Relaxed structures: Pt3PdGe4

A uniaxial stress strained Pt3PdGe4 along [010]. Positive strain is tensile. Indices refer to the conventional cell of the ordered crystal (Pm). The atoms and the rest of the lattice relaxed, so that the only stress is the imposed one.

Pt3PdGe4 (Pm), relaxed in PBE (VASP):
{"group": "Pm", "cell": {"a": 5.811, "b": 3.726, "c": 6.214, "beta": 90.09}, "sites": [["Ge", "1a", 0.1902, 0, 0.5866], ["Ge", "1a", 0.6846, 0, 0.9136], ["Ge", "1b", 0.3119, 0.5, 0.0867], ["Ge", "1b", 0.8138, 0.5, 0.4138], ["Pd", "1b", 0.9987, 0.5, 0.8073], ["Pt", "1a", 0.501, 0, 0.3073], ["Pt", "1a", 0.9996, 0, 0.1898], ["Pt", "1b", 0.5002, 0.5, 0.6949]]}

Pt3PdGe4 (Pm), -2% uniaxial strain along [010], relaxed in r2SCAN (VASP):
{"group": "Pm", "cell": {"a": 5.806, "b": 3.612, "c": 6.207, "beta": 90.06}, "sites": [["Ge", "1a", 0.1907, 0, 0.5816], ["Ge", "1a", 0.6849, 0, 0.9186], ["Ge", "1b", 0.3111, 0.5, 0.0826], ["Ge", "1b", 0.8133, 0.5, 0.4182], ["Pd", "1b", 0.9997, 0.5, 0.806], ["Pt", "1a", 0.5006, 0, 0.3066], ["Pt", "1a", 0.9988, 0, 0.1902], ["Pt", "1b", 0.5009, 0.5, 0.6962]]}

Pt3PdGe4 (Pm), -2% uniaxial strain along [010], relaxed in PBE (VASP):
{"group": "Pm", "cell": {"a": 5.859, "b": 3.651, "c": 6.255, "beta": 90.06}, "sites": [["Ge", "1a", 0.1906, 0, 0.5831], ["Ge", "1a", 0.685, 0, 0.9173], ["Ge", "1b", 0.3112, 0.5, 0.0835], ["Ge", "1b", 0.8135, 0.5, 0.4171], ["Pd", "1b", 0.9985, 0.5, 0.8071], ["Pt", "1a", 0.5013, 0, 0.3074], ["Pt", "1a", 0.9996, 0, 0.1895], ["Pt", "1b", 0.5003, 0.5, 0.6951]]}

Pt3PdGe4 (Pm), -1% uniaxial strain along [010], relaxed in r2SCAN (VASP):
{"group": "Pm", "cell": {"a": 5.783, "b": 3.649, "c": 6.186, "beta": 90.07}, "sites": [["Ge", "1a", 0.1905, 0, 0.5835], ["Ge", "1a", 0.6849, 0, 0.9166], ["Ge", "1b", 0.3114, 0.5, 0.0843], ["Ge", "1b", 0.8132, 0.5, 0.4163], ["Pd", "1b", 0.9999, 0.5, 0.8061], ["Pt", "1a", 0.5003, 0, 0.3066], ["Pt", "1a", 0.9988, 0, 0.1904], ["Pt", "1b", 0.501, 0.5, 0.6961]]}

Pt3PdGe4 (Pm), -1% uniaxial strain along [010], relaxed in PBE (VASP):
{"group": "Pm", "cell": {"a": 5.833, "b": 3.689, "c": 6.235, "beta": 90.07}, "sites": [["Ge", "1a", 0.1904, 0, 0.5848], ["Ge", "1a", 0.6848, 0, 0.9155], ["Ge", "1b", 0.3115, 0.5, 0.0851], ["Ge", "1b", 0.8137, 0.5, 0.4155], ["Pd", "1b", 0.9986, 0.5, 0.8072], ["Pt", "1a", 0.5012, 0, 0.3074], ["Pt", "1a", 0.9996, 0, 0.1896], ["Pt", "1b", 0.5002, 0.5, 0.695]]}

Pt3PdGe4 (Pm), +1% uniaxial strain along [010], relaxed in r2SCAN (VASP):
{"group": "Pm", "cell": {"a": 5.742, "b": 3.722, "c": 6.146, "beta": 90.1}, "sites": [["Ge", "1a", 0.1904, 0, 0.5867], ["Ge", "1a", 0.6849, 0, 0.9132], ["Ge", "1b", 0.3119, 0.5, 0.0872], ["Ge", "1b", 0.813, 0.5, 0.4133], ["Pd", "1b", 0.0002, 0.5, 0.8062], ["Pt", "1a", 0.4999, 0, 0.3064], ["Pt", "1a", 0.9987, 0, 0.1909], ["Pt", "1b", 0.501, 0.5, 0.6962]]}

Pt3PdGe4 (Pm), +1% uniaxial strain along [010], relaxed in PBE (VASP):
{"group": "Pm", "cell": {"a": 5.791, "b": 3.763, "c": 6.191, "beta": 90.1}, "sites": [["Ge", "1a", 0.1901, 0, 0.5885], ["Ge", "1a", 0.6845, 0, 0.9117], ["Ge", "1b", 0.3123, 0.5, 0.0884], ["Ge", "1b", 0.8139, 0.5, 0.4121], ["Pd", "1b", 0.9989, 0.5, 0.8074], ["Pt", "1a", 0.5007, 0, 0.3073], ["Pt", "1a", 0.9994, 0, 0.1899], ["Pt", "1b", 0.5002, 0.5, 0.6948]]}

Pt3PdGe4 (Pm), +2% uniaxial strain along [010], relaxed in r2SCAN (VASP):
{"group": "Pm", "cell": {"a": 5.722, "b": 3.759, "c": 6.125, "beta": 90.12}, "sites": [["Ge", "1a", 0.1905, 0, 0.5885], ["Ge", "1a", 0.6847, 0, 0.9113], ["Ge", "1b", 0.3121, 0.5, 0.0888], ["Ge", "1b", 0.813, 0.5, 0.4116], ["Pd", "1b", 0.0003, 0.5, 0.8062], ["Pt", "1a", 0.4998, 0, 0.3063], ["Pt", "1a", 0.9986, 0, 0.1911], ["Pt", "1b", 0.501, 0.5, 0.6962]]}

Pt3PdGe4 (Pm), +2% uniaxial strain along [010], relaxed in PBE (VASP):
{"group": "Pm", "cell": {"a": 5.769, "b": 3.8, "c": 6.17, "beta": 90.12}, "sites": [["Ge", "1a", 0.19, 0, 0.5903], ["Ge", "1a", 0.6844, 0, 0.9097], ["Ge", "1b", 0.3126, 0.5, 0.09], ["Ge", "1b", 0.8139, 0.5, 0.4104], ["Pd", "1b", 0.999, 0.5, 0.8074], ["Pt", "1a", 0.5005, 0, 0.3071], ["Pt", "1a", 0.9993, 0, 0.1902], ["Pt", "1b", 0.5002, 0.5, 0.6948]]}

Pt3PdGe4 (Pm), +2% uniaxial strain along [010], other dimensions held, relaxed in r2SCAN (VASP):
{"group": "Pm", "cell": {"a": 5.762, "b": 3.759, "c": 6.167, "beta": 90.09}, "sites": [["Ge", "1a", 0.192, 0, 0.5875], ["Ge", "1a", 0.6856, 0, 0.9123], ["Ge", "1b", 0.311, 0.5, 0.0881], ["Ge", "1b", 0.8118, 0.5, 0.4123], ["Pd", "1b", 0.0017, 0.5, 0.8054], ["Pt", "1a", 0.4985, 0, 0.3054], ["Pt", "1a", 0.997, 0, 0.1918], ["Pt", "1b", 0.5024, 0.5, 0.6971]]}

Pt3PdGe4 (Pm), +2% uniaxial strain along [010], other dimensions held, relaxed in PBE (VASP):
{"group": "Pm", "cell": {"a": 5.811, "b": 3.8, "c": 6.214, "beta": 90.09}, "sites": [["Ge", "1a", 0.1918, 0, 0.5893], ["Ge", "1a", 0.6853, 0, 0.9108], ["Ge", "1b", 0.3112, 0.5, 0.0894], ["Ge", "1b", 0.8126, 0.5, 0.4111], ["Pd", "1b", 0.0004, 0.5, 0.8065], ["Pt", "1a", 0.4993, 0, 0.3062], ["Pt", "1a", 0.9978, 0, 0.1908], ["Pt", "1b", 0.5016, 0.5, 0.6958]]}
